Crystal record: Sc3IrCu2Al3 (P-62m)

Sc3IrCu2Al3 was derived from Zr3RhCu2Al3 (P-62m) by replacing Zr by Sc, then replacing Rh by Ir.

How was it computed?
The geometry is from r2SCAN (VASP, 500 eV cutoff) under symmetry constraints. Single-point runs followed with TPSS (VASP). Values from PBEsol (GPAW) and the machine-learned potential MACE-MPA-0 follow a separate relaxation.

Computing times, on virtual CPUs of a shared Intel Xeon server
Method | k-points | One run
r2SCAN (VASP) | 5×5×8 | not given
PBEsol (GPAW) | 5×5×8 | 74 s on 4 CPUs
TPSS (VASP) | 5×5×8 | not given
MACE-MPA-0 | n/a | under 1 s on 1 CPU
One run is the wall time to compute the 9-atom cell from scratch, at fixed geometry with those k-points, plus any analysis of its bands, orbitals and charges, which differs between methods.

The density of states is a broadened average over interpolated bands, and can be 20% or more from the value at the Fermi level itself.

Where are the atoms?
The crystal is hexagonal (P-62m). Its primitive cell in POSCAR format:
Sc3IrCu2Al3
1.0
6.5838 0 0
-3.2919 5.7017 0
0 0 4.0811
Al Cu Sc Ir
3 2 3 1
Direct
0 0.242 0.5
0.242 0 0.5
0.758 0.758 0.5
0.6667 0.3333 0.5
0.3333 0.6667 0.5
0 0.5842 0
0.5842 0 0
0.4158 0.4158 0
0 0 0

What does the calculation predict?
Property | Method and value
Formation energy (eV/atom) | r2SCAN gives −0.656, PBEsol gives −0.597, MACE-MPA-0 gives −0.634
Volume per atom (Å³) | r2SCAN gives 17.02, PBEsol gives 16.74, MACE-MPA-0 gives 17.23
Bulk modulus (GPa) | MACE-MPA-0 gives 90
Density of states at E_F (states/eV per atom) | r2SCAN gives 0.80, PBEsol gives 0.95, TPSS gives 0.90

It has no band gap in r2SCAN. MS-B86bl in the program VASP has no result, as its relaxation didn't settle in 14 steps.

What is known of its stability?
At 0 K, MACE-MPA-0 finds no imaginary vibration in a supercell of 72 atoms.